Relaxed structures: In2PAs

Films of In2PAs with (11-20) faces were cut to different thicknesses. Each has the bulk's composition, and bare surfaces. Indices refer to the conventional cell of the ordered crystal (R3m). On the cubic axes of the simpler crystal in which P and As aren't told apart, (11-20) is of the type {110}. The in-plane lattice was held at the bulk's, and all atoms relaxed.

The (11-20) surface of In2PAs (R3m), 10.7 Å film, relaxed in PBE:
20
Lattice="7.4409 0 0 -2.4764 7.0106 0 0 0 21.5853" pbc="T T F"
As 6.261 0.811 6.168
P 1.295 4.365 6.364
In -0.96 3.33 6.912
In 1.477 6.828 7.007
In 7.364 0.109 8.528
In 2.323 3.565 8.606
As 4.847 4.457 8.635
P 2.372 0.958 8.673
In 3.58 0.044 10.793
As 6.132 0.916 10.793
In 6.16 3.589 10.793
P 1.17 4.439 10.793
P 2.372 0.958 12.912
In 2.323 3.565 12.979
As 4.847 4.457 12.951
In 7.364 0.109 13.057
In 1.477 6.828 14.578
In -0.96 3.33 14.673
P 1.295 4.365 15.222
As 6.261 0.811 15.417
